Relaxed structures: CaSnO3

Films of CaSnO3 with (001) faces were cut to different thicknesses. Each has the bulk's composition, and bare surfaces. The in-plane lattice was held at the bulk's, and all atoms relaxed.

CaSnO3 (Pnma), relaxed in PBE (Quantum ESPRESSO):
{"group": "Pnma", "cell": {"a": 5.755, "b": 7.997, "c": 5.577}, "sites": [["Ca", "4c", 0.054, 0.25, 0.9853], ["O", "4c", 0.0437, 0.75, 0.609], ["O", "8d", 0.2001, 0.5573, 0.1963], ["Sn", "4b", 0, 0, 0.5]]}

The (001) surface of CaSnO3 (Pnma), 5.6 Å film, relaxed in PBE (Quantum ESPRESSO):
20
Lattice="5.7548 0 0 0 7.9974 0 0 0 17.9922" pbc="T T F"
O 1.165 4.255 6.688
O 1.165 7.741 6.688
Ca 0.261 1.999 6.963
O 2.526 1.999 7.352
Ca 5.628 5.998 7.387
Sn 2.681 0.027 7.922
Sn 2.681 3.972 7.922
O 4.712 0.305 8.183
O 4.712 3.694 8.183
O 3.243 5.998 8.24
O 1.834 0.305 9.809
O 1.834 3.694 9.809
O 0.366 5.998 9.753
Sn 5.558 0.027 10.07
Sn 5.558 3.972 10.07
O 5.403 1.999 10.64
Ca 2.751 5.998 10.605
Ca 3.139 1.999 11.029
O 4.043 4.255 11.304
O 4.043 7.741 11.304

The (001) surface of CaSnO3 (Pnma), 8.4 Å film, relaxed in PBE (Quantum ESPRESSO):
30
Lattice="5.7548 0 0 0 7.9974 0 0 0 20.7838" pbc="T T F"
O 1.005 4.085 6.702
O 1.005 7.911 6.702
O 3.233 1.999 6.871
Ca 5.612 1.999 7.195
Ca 5.663 5.998 7.467
Sn 2.724 0.11 7.66
Sn 2.724 3.888 7.66
O 3.241 5.998 7.81
O 4.594 0.365 8.622
O 4.594 3.633 8.622
O 1.812 0.419 9.476
O 1.812 3.58 9.476
O 0.325 5.998 9.766
Ca 2.627 5.998 10.272
Sn 0 0 10.392
Sn 0 3.999 10.392
Ca 3.128 1.999 10.512
O 5.43 1.999 11.018
O 3.942 4.418 11.308
O 3.942 7.579 11.308
O 1.161 4.364 12.162
O 1.161 7.632 12.162
O 2.514 1.999 12.973
Sn 3.031 4.109 13.124
Sn 3.031 7.887 13.124
Ca 0.092 1.999 13.317
Ca 0.143 5.998 13.589
O 2.521 5.998 13.913
O 4.749 0.086 14.082
O 4.749 3.913 14.082

The (001) surface of CaSnO3 (Pnma), 11.2 Å film, relaxed in PBE (Quantum ESPRESSO):
40
Lattice="5.7548 0 0 0 7.9974 0 0 0 23.5755" pbc="T T F"
O 0.97 4.075 6.71
O 0.97 7.921 6.71
O 3.201 1.999 6.889
Ca 5.581 1.999 7.177
Ca 5.646 5.998 7.435
Sn 2.701 0.085 7.658
Sn 2.701 3.914 7.658
O 3.263 5.998 7.723
O 4.561 0.393 8.647
O 4.561 3.606 8.647
O 1.848 0.363 9.493
O 1.848 3.636 9.493
O 0.294 5.998 9.72
Ca 3.214 1.999 10.393
Sn 5.749 4.008 10.356
Sn 5.749 7.988 10.356
Ca 2.59 5.998 10.472
O 5.504 1.999 10.948
O 4.053 4.48 11.49
O 4.053 7.516 11.49
O 1.175 4.48 12.086
O 1.175 7.516 12.086
O 2.626 1.999 12.627
Ca 5.468 5.998 13.103
Ca 0.336 1.999 13.182
Sn 2.872 4.008 13.22
Sn 2.872 7.988 13.22
O 3.172 5.998 13.856
O 4.726 0.363 14.082
O 4.726 3.636 14.082
O 1.683 0.393 14.929
O 1.683 3.606 14.929
Sn 5.579 0.085 15.918
Sn 5.579 3.914 15.918
O 0.386 5.998 15.853
Ca 2.769 5.998 16.14
Ca 2.703 1.999 16.398
O 0.323 1.999 16.686
O 3.847 4.075 16.865
O 3.847 7.921 16.865
